Relaxed structures: AlB2

In AlB2, one Al atom in 24 was replaced by Li, Pt or Au. All runs used one cell of 72 atoms, in which the atoms and the lattice relaxed.

AlB2 (P6/mmm), relaxed in GAM (VASP):
{"group": "P6/mmm", "cell": {"a": 2.976, "c": 3.111}, "sites": [["Al", "1a", 0, 0, 0], ["B", "2d", "1/3", "2/3", 0.5]]}

AlB2 (P6/mmm), relaxed in r2SCAN+SOC (our DFT code):
{"group": "P6/mmm", "cell": {"a": 2.993, "c": 3.269}, "sites": [["Al", "1a", 0, 0, 0], ["B", "2d", "1/3", "2/3", 0.5]]}

AlB2 (P6/mmm), relaxed in HSEsol+SOC (our DFT code):
{"group": "P6/mmm", "cell": {"a": 2.986, "c": 3.25}, "sites": [["Al", "1a", 0, 0, 0], ["B", "2d", "1/3", "2/3", 0.5]]}

Li substituting for Al in AlB2 (P6/mmm), 1 in 24, relaxed in r2SCAN (our DFT code):
{"group": "R-3m", "cell": {"a": 10.368, "c": 19.521}, "sites": [["Al", "3b", 0, 0, 0.5], ["Al", "6c", 0, 0, 0.1648], ["Al", "6c", 0, 0, 0.3333], ["Al", "9d", 0, 0.5, 0.5], ["Al", "9e", 0, 0.5, 0], ["Al", "18h", 0.0012, 0.5006, 0.8332], ["Al", "18h", 0.0066, 0.5033, 0.6667], ["B", "36i", 0, 0.1671, 0.9164], ["B", "36i", 0.0001, 0.1665, 0.5833], ["B", "36i", 0.0001, 0.1664, 0.7499], ["B", "36i", 0.0001, 0.3342, 0.9162], ["Li", "3a", 0, 0, 0]]}

Li substituting for Al in AlB2 (P6/mmm), 1 in 24, relaxed in PBEsol (our DFT code):
{"group": "R-3m", "cell": {"a": 10.381, "c": 19.508}, "sites": [["Al", "3b", 0, 0, 0.5], ["Al", "6c", 0, 0, 0.1649], ["Al", "6c", 0, 0, 0.3332], ["Al", "9d", 0, 0.5, 0.5], ["Al", "9e", 0, 0.5, 0], ["Al", "18h", 0.001, 0.5005, 0.8332], ["Al", "18h", 0.0066, 0.5033, 0.6667], ["B", "36i", 0, 0.167, 0.9164], ["B", "36i", 0.0001, 0.1666, 0.5833], ["B", "36i", 0.0001, 0.1665, 0.7499], ["B", "36i", 0.0001, 0.3341, 0.9162], ["Li", "3a", 0, 0, 0]]}

Li substituting for Al in AlB2 (P6/mmm), 1 in 24, relaxed in GAM (VASP):
{"group": "R-3m", "cell": {"a": 10.308, "c": 18.633}, "sites": [["Al", "3b", 0, 0, 0.5], ["Al", "6c", 0, 0, 0.1661], ["Al", "6c", 0, 0, 0.3336], ["Al", "9d", 0, 0.5, 0.5], ["Al", "9e", 0, 0.5, 0], ["Al", "18h", 0.0002, 0.5001, 0.6668], ["Al", "18h", 0.0017, 0.5009, 0.8331], ["B", "36i", 0, 0.1667, 0.417], ["B", "36i", 0, 0.1664, 0.7497], ["B", "36i", 0.0001, 0.1663, 0.9169], ["B", "36i", 0.0001, 0.3331, 0.2497], ["Li", "3a", 0, 0, 0]]}

Li substituting for Al in AlB2 (P6/mmm), 1 in 24, relaxed in r2SCAN+SOC (our DFT code):
{"group": "R-3m", "cell": {"a": 10.367, "c": 19.523}, "sites": [["Al", "3b", 0, 0, 0.5], ["Al", "6c", 0, 0, 0.1648], ["Al", "6c", 0, 0, 0.3333], ["Al", "9d", 0, 0.5, 0.5], ["Al", "9e", 0, 0.5, 0], ["Al", "18h", 0.0012, 0.5006, 0.8332], ["Al", "18h", 0.0066, 0.5033, 0.6668], ["B", "36i", 0, 0.1671, 0.9164], ["B", "36i", 0.0001, 0.1665, 0.5833], ["B", "36i", 0.0001, 0.1664, 0.7499], ["B", "36i", 0.0001, 0.3342, 0.9162], ["Li", "3a", 0, 0, 0]]}

Li substituting for Al in AlB2 (P6/mmm), 1 in 24, relaxed in HSE06 (our DFT code):
{"group": "R-3m", "cell": {"a": 10.364, "c": 19.517}, "sites": [["Al", "3b", 0, 0, 0.5], ["Al", "6c", 0, 0, 0.1649], ["Al", "6c", 0, 0, 0.3333], ["Al", "9d", 0, 0.5, 0.5], ["Al", "9e", 0, 0.5, 0], ["Al", "18h", 0.0011, 0.5006, 0.8332], ["Al", "18h", 0.007, 0.5035, 0.6667], ["B", "36i", 0, 0.1671, 0.9164], ["B", "36i", 0.0001, 0.1665, 0.5833], ["B", "36i", 0.0001, 0.1664, 0.7499], ["B", "36i", 0.0001, 0.3342, 0.9162], ["Li", "3a", 0, 0, 0]]}

Li substituting for Al in AlB2 (P6/mmm), 1 in 24, relaxed in HSEsol+SOC (our DFT code):
{"group": "R-3m", "cell": {"a": 10.337, "c": 19.419}, "sites": [["Al", "3b", 0, 0, 0.5], ["Al", "6c", 0, 0, 0.1649], ["Al", "6c", 0, 0, 0.3333], ["Al", "9d", 0, 0.5, 0.5], ["Al", "9e", 0, 0.5, 0], ["Al", "18h", 0.0011, 0.5006, 0.8332], ["Al", "18h", 0.0068, 0.5034, 0.6668], ["B", "36i", 0, 0.1671, 0.9164], ["B", "36i", 0.0001, 0.1665, 0.5833], ["B", "36i", 0.0001, 0.1664, 0.7499], ["B", "36i", 0.0001, 0.3342, 0.9162], ["Li", "3a", 0, 0, 0]]}

Pt substituting for Al in AlB2 (P6/mmm), 1 in 24, relaxed in r2SCAN (our DFT code):
{"group": "R-3m", "cell": {"a": 10.39, "c": 19.652}, "sites": [["Al", "3b", 0, 0, 0.5], ["Al", "6c", 0, 0, 0.1685], ["Al", "6c", 0, 0, 0.3339], ["Al", "9d", 0, 0.5, 0.5], ["Al", "9e", 0, 0.5, 0], ["Al", "18h", 0.0008, 0.5004, 0.1662], ["Al", "18h", 0.001, 0.5005, 0.667], ["B", "36i", 0, 0.1665, 0.2506], ["B", "36i", 0, 0.1663, 0.4169], ["B", "36i", 0.0001, 0.1676, 0.0869], ["B", "36i", 0.0001, 0.3327, 0.0829], ["Pt", "3a", 0, 0, 0]]}

Pt substituting for Al in AlB2 (P6/mmm), 1 in 24, relaxed in PBEsol (our DFT code):
{"group": "R-3m", "cell": {"a": 10.406, "c": 19.61}, "sites": [["Al", "3b", 0, 0, 0.5], ["Al", "6c", 0, 0, 0.1683], ["Al", "6c", 0, 0, 0.3337], ["Al", "9d", 0, 0.5, 0.5], ["Al", "9e", 0, 0.5, 0], ["Al", "18h", 0.0006, 0.5003, 0.1663], ["Al", "18h", 0.0012, 0.5006, 0.6669], ["B", "36i", 0, 0.1665, 0.2504], ["B", "36i", 0.0001, 0.1674, 0.0866], ["B", "36i", 0.0001, 0.1662, 0.4169], ["B", "36i", 0.0002, 0.3326, 0.0829], ["Pt", "3a", 0, 0, 0]]}

Pt substituting for Al in AlB2 (P6/mmm), 1 in 24, relaxed in GAM (VASP):
{"group": "R-3m", "cell": {"a": 10.335, "c": 18.68}, "sites": [["Al", "3b", 0, 0, 0.5], ["Al", "6c", 0, 0, 0.1676], ["Al", "6c", 0, 0, 0.3333], ["Al", "9d", 0, 0.5, 0.5], ["Al", "9e", 0, 0.5, 0], ["Al", "18h", 0.0002, 0.5001, 0.3333], ["Al", "18h", 0.0012, 0.5006, 0.1663], ["B", "36i", 0, 0.3335, 0.7495], ["B", "36i", 0.0001, 0.1665, 0.2501], ["B", "36i", 0.0001, 0.1662, 0.4167], ["B", "36i", 0.0001, 0.168, 0.0861], ["Pt", "3a", 0, 0, 0]]}

Pt substituting for Al in AlB2 (P6/mmm), 1 in 24, relaxed in r2SCAN+SOC (our DFT code):
{"group": "R-3m", "cell": {"a": 10.39, "c": 19.65}, "sites": [["Al", "3b", 0, 0, 0.5], ["Al", "6c", 0, 0, 0.1686], ["Al", "6c", 0, 0, 0.3339], ["Al", "9d", 0, 0.5, 0.5], ["Al", "9e", 0, 0.5, 0], ["Al", "18h", 0.0008, 0.5004, 0.1662], ["Al", "18h", 0.001, 0.5005, 0.667], ["B", "36i", 0, 0.1665, 0.2506], ["B", "36i", 0, 0.1663, 0.4169], ["B", "36i", 0.0001, 0.1676, 0.0869], ["B", "36i", 0.0002, 0.3326, 0.0829], ["Pt", "3a", 0, 0, 0]]}

Pt substituting for Al in AlB2 (P6/mmm), 1 in 24, relaxed in HSE06 (our DFT code):
{"group": "R-3m", "cell": {"a": 10.389, "c": 19.633}, "sites": [["Al", "3b", 0, 0, 0.5], ["Al", "6c", 0, 0, 0.1684], ["Al", "6c", 0, 0, 0.3338], ["Al", "9d", 0, 0.5, 0.5], ["Al", "9e", 0, 0.5, 0], ["Al", "18h", 0.0007, 0.5004, 0.1663], ["Al", "18h", 0.0016, 0.5008, 0.667], ["B", "36i", 0, 0.1665, 0.7495], ["B", "36i", 0, 0.1662, 0.4169], ["B", "36i", 0.0001, 0.1675, 0.0868], ["B", "36i", 0.0002, 0.3326, 0.0829], ["Pt", "3a", 0, 0, 0]]}

Pt substituting for Al in AlB2 (P6/mmm), 1 in 24, relaxed in HSEsol+SOC (our DFT code):
{"group": "R-3m", "cell": {"a": 10.363, "c": 19.523}, "sites": [["Al", "3b", 0, 0, 0.5], ["Al", "6c", 0, 0, 0.1683], ["Al", "6c", 0, 0, 0.3338], ["Al", "9d", 0, 0.5, 0.5], ["Al", "9e", 0, 0.5, 0], ["Al", "18h", 0.0007, 0.5003, 0.1663], ["Al", "18h", 0.0013, 0.5007, 0.667], ["B", "36i", 0, 0.1665, 0.7495], ["B", "36i", 0, 0.1663, 0.4169], ["B", "36i", 0.0001, 0.1675, 0.0866], ["B", "36i", 0.0002, 0.3326, 0.0829], ["Pt", "3a", 0, 0, 0]]}

Au substituting for Al in AlB2 (P6/mmm), 1 in 24, relaxed in r2SCAN (our DFT code):
{"group": "R-3m", "cell": {"a": 10.402, "c": 19.724}, "sites": [["Al", "3b", 0, 0, 0.5], ["Al", "6c", 0, 0, 0.1693], ["Al", "6c", 0, 0, 0.3344], ["Al", "9d", 0, 0.5, 0.5], ["Al", "9e", 0, 0.5, 0], ["Al", "18h", 0.0001, 0.5001, 0.3328], ["Al", "18h", 0.0011, 0.5005, 0.1658], ["Au", "3a", 0, 0, 0], ["B", "36i", 0, 0.1687, 0.0883], ["B", "36i", 0, 0.1664, 0.5829], ["B", "36i", 0, 0.3334, 0.0833], ["B", "36i", 0.0001, 0.1665, 0.251]]}

Au substituting for Al in AlB2 (P6/mmm), 1 in 24, relaxed in PBEsol (our DFT code):
{"group": "R-3m", "cell": {"a": 10.42, "c": 19.68}, "sites": [["Al", "3b", 0, 0, 0.5], ["Al", "6c", 0, 0, 0.1689], ["Al", "6c", 0, 0, 0.3341], ["Al", "9d", 0, 0.5, 0.5], ["Al", "9e", 0, 0.5, 0], ["Al", "18h", 0.0001, 0.5001, 0.667], ["Al", "18h", 0.0009, 0.5005, 0.1659], ["Au", "3a", 0, 0, 0], ["B", "36i", 0, 0.1685, 0.0878], ["B", "36i", 0, 0.1665, 0.2508], ["B", "36i", 0, 0.1663, 0.583], ["B", "36i", 0, 0.3333, 0.0832]]}

Au substituting for Al in AlB2 (P6/mmm), 1 in 24, relaxed in GAM (VASP):
{"group": "R-3m", "cell": {"a": 10.343, "c": 18.753}, "sites": [["Al", "3b", 0, 0, 0.5], ["Al", "6c", 0, 0, 0.1683], ["Al", "6c", 0, 0, 0.3334], ["Al", "9d", 0, 0.5, 0.5], ["Al", "9e", 0, 0.5, 0], ["Al", "18h", 0, 0.5, 0.3332], ["Al", "18h", 0.0022, 0.5011, 0.166], ["Au", "3a", 0, 0, 0], ["B", "36i", 0, 0.1666, 0.2504], ["B", "36i", 0, 0.1662, 0.5833], ["B", "36i", 0.0001, 0.3337, 0.0831], ["B", "36i", 0.0001, 0.1688, 0.0875]]}

Au substituting for Al in AlB2 (P6/mmm), 1 in 24, relaxed in r2SCAN+SOC (our DFT code):
{"group": "R-3m", "cell": {"a": 10.402, "c": 19.719}, "sites": [["Al", "3b", 0, 0, 0.5], ["Al", "6c", 0, 0, 0.1693], ["Al", "6c", 0, 0, 0.3344], ["Al", "9d", 0, 0.5, 0.5], ["Al", "9e", 0, 0.5, 0], ["Al", "18h", 0, 0.5, 0.6672], ["Al", "18h", 0.0011, 0.5005, 0.1657], ["Au", "3a", 0, 0, 0], ["B", "36i", 0, 0.3334, 0.7499], ["B", "36i", 0, 0.1686, 0.0882], ["B", "36i", 0, 0.1664, 0.5829], ["B", "36i", 0.0001, 0.1665, 0.2511]]}

Au substituting for Al in AlB2 (P6/mmm), 1 in 24, relaxed in HSE06 (our DFT code):
{"group": "R-3m", "cell": {"a": 10.4, "c": 19.712}, "sites": [["Al", "3b", 0, 0, 0.5], ["Al", "6c", 0, 0, 0.1692], ["Al", "6c", 0, 0, 0.3343], ["Al", "9d", 0, 0.5, 0.5], ["Al", "9e", 0, 0.5, 0], ["Al", "18h", 0.0008, 0.5004, 0.6671], ["Al", "18h", 0.0009, 0.5004, 0.1658], ["Au", "3a", 0, 0, 0], ["B", "36i", 0, 0.1687, 0.088], ["B", "36i", 0, 0.3335, 0.0834], ["B", "36i", 0, 0.1665, 0.251], ["B", "36i", 0, 0.1663, 0.5829]]}

Au substituting for Al in AlB2 (P6/mmm), 1 in 24, relaxed in HSEsol+SOC (our DFT code):
{"group": "R-3m", "cell": {"a": 10.372, "c": 19.606}, "sites": [["Al", "3b", 0, 0, 0.5], ["Al", "6c", 0, 0, 0.1691], ["Al", "6c", 0, 0, 0.3342], ["Al", "9d", 0, 0.5, 0.5], ["Al", "9e", 0, 0.5, 0], ["Al", "18h", 0.0009, 0.5004, 0.6671], ["Al", "18h", 0.0009, 0.5004, 0.1659], ["Au", "3a", 0, 0, 0], ["B", "36i", 0, 0.1686, 0.9122], ["B", "36i", 0, 0.1665, 0.251], ["B", "36i", 0, 0.3334, 0.0833], ["B", "36i", 0, 0.1664, 0.5829]]}
